Crystal record: Ta2NbWO8 (P2/m)

This crystal was built from Ta2NbWO8 (C2/m; itself made from NbO2 by substitution) by rearranging the Nb and W atoms into a pattern of space group P2/m.

Structure relaxed by PBE in the program VASP. Relaxed separately: the machine-learned potential PET-MAD-S 1.6.

Computing times, on virtual CPUs of a shared server
Method | k-points | One run
PBE (VASP) | 7×11×3 | 3.6 min on 2 CPUs
r2SCAN (VASP) | 7×11×3 | 5.6 min on 4 CPUs
PET-MAD-S 1.6 | n/a | under 1 s on 1 CPU
One run is the wall time to compute the 12-atom cell from scratch, at fixed geometry with those k-points, plus any analysis of its bands, orbitals and charges, which differs between methods.

A machine-learned potential finds that this structure, once disturbed, distorts and gains at least 9 meV per atom. The density of states is a broadened average over interpolated bands, and can be 20% or more from the value at the Fermi level itself.

The crystal is monoclinic, P2/m (No. 10), with a = 4.990 Å, b = 2.850 Å, c = 9.990 Å, β = 90.2°. Its sites are O 2m (0.783, 0, 0.108), 2m (0.212, 0, 0.395), 2n (0.285, 1/2, 0.146), 2n (0.287, 1/2, 0.642); Nb 1b (0, 1/2, 0); W 1f (0, 1/2, 1/2); Ta 2m (0.502, 0, 0.250).

At 0 K, PET-MAD-S 1.6 finds it unstable, with imaginary vibration in a supercell of 48 atoms (down to 372i cm⁻¹).

Formation energy (eV/atom): PBE gives −2.377
Volume per atom (Å³): PBE gives 11.84, PET-MAD-S 1.6 gives 11.57
Bulk modulus (GPa): PET-MAD-S 1.6 gives 255
Density of states within 0.4 eV of E_F (states/eV per atom): PBE gives 0.45

It has no band gap in PBE, and the states at the Fermi level are mainly W d, Ta d and Nb d.